Relaxed structures: YScIn2N4

A uniaxial stress strained YScIn2N4 along [0001]. Positive strain is tensile. The atoms and the rest of the lattice relaxed, so that the only stress is the imposed one.

YScIn2N4 (R-3m), -0.8% uniaxial strain along [0001], relaxed in PBEsol (Quantum ESPRESSO):
{"group": "R-3m", "cell": {"a": 3.333, "c": 31.255}, "sites": [["In", "6c", 0, 0, 0.2477], ["N", "6c", 0, 0, 0.1283], ["N", "6c", 0, 0, 0.3766], ["Sc", "3b", 0, 0, 0.5], ["Y", "3a", 0, 0, 0]]}

YScIn2N4 (R-3m), -0.8% uniaxial strain along [0001], relaxed in r2SCAN (VASP):
{"group": "R-3m", "cell": {"a": 3.349, "c": 31.572}, "sites": [["In", "6c", 0, 0, 0.2478], ["N", "6c", 0, 0, 0.128], ["N", "6c", 0, 0, 0.3767], ["Sc", "3b", 0, 0, 0.5], ["Y", "3a", 0, 0, 0]]}

YScIn2N4 (R-3m), +0.8% uniaxial strain along [0001], relaxed in PBEsol (Quantum ESPRESSO):
{"group": "R-3m", "cell": {"a": 3.322, "c": 31.759}, "sites": [["In", "6c", 0, 0, 0.2478], ["N", "6c", 0, 0, 0.1283], ["N", "6c", 0, 0, 0.3766], ["Sc", "3b", 0, 0, 0.5], ["Y", "3a", 0, 0, 0]]}

YScIn2N4 (R-3m), +0.8% uniaxial strain along [0001], relaxed in r2SCAN (VASP):
{"group": "R-3m", "cell": {"a": 3.338, "c": 32.081}, "sites": [["In", "6c", 0, 0, 0.2478], ["N", "6c", 0, 0, 0.128], ["N", "6c", 0, 0, 0.3767], ["Sc", "3b", 0, 0, 0.5], ["Y", "3a", 0, 0, 0]]}

YScIn2N4 (R-3m), +1.6% uniaxial strain along [0001], relaxed in PBEsol (Quantum ESPRESSO):
{"group": "R-3m", "cell": {"a": 3.316, "c": 32.011}, "sites": [["In", "6c", 0, 0, 0.2478], ["N", "6c", 0, 0, 0.1283], ["N", "6c", 0, 0, 0.3765], ["Sc", "3b", 0, 0, 0.5], ["Y", "3a", 0, 0, 0]]}

YScIn2N4 (R-3m), +1.6% uniaxial strain along [0001], relaxed in r2SCAN (VASP):
{"group": "R-3m", "cell": {"a": 3.333, "c": 32.336}, "sites": [["In", "6c", 0, 0, 0.2478], ["N", "6c", 0, 0, 0.1279], ["N", "6c", 0, 0, 0.3767], ["Sc", "3b", 0, 0, 0.5], ["Y", "3a", 0, 0, 0]]}

YScIn2N4 (R-3m), +1.6% uniaxial strain along [0001], other dimensions held, relaxed in PBEsol (Quantum ESPRESSO):
{"group": "R-3m", "cell": {"a": 3.327, "c": 32.011}, "sites": [["In", "6c", 0, 0, 0.2478], ["N", "6c", 0, 0, 0.1283], ["N", "6c", 0, 0, 0.3765], ["Sc", "3b", 0, 0, 0.5], ["Y", "3a", 0, 0, 0]]}

YScIn2N4 (R-3m), +1.6% uniaxial strain along [0001], other dimensions held, relaxed in r2SCAN (VASP):
{"group": "R-3m", "cell": {"a": 3.344, "c": 32.336}, "sites": [["In", "6c", 0, 0, 0.2479], ["N", "6c", 0, 0, 0.1279], ["N", "6c", 0, 0, 0.3766], ["Sc", "3b", 0, 0, 0.5], ["Y", "3a", 0, 0, 0]]}
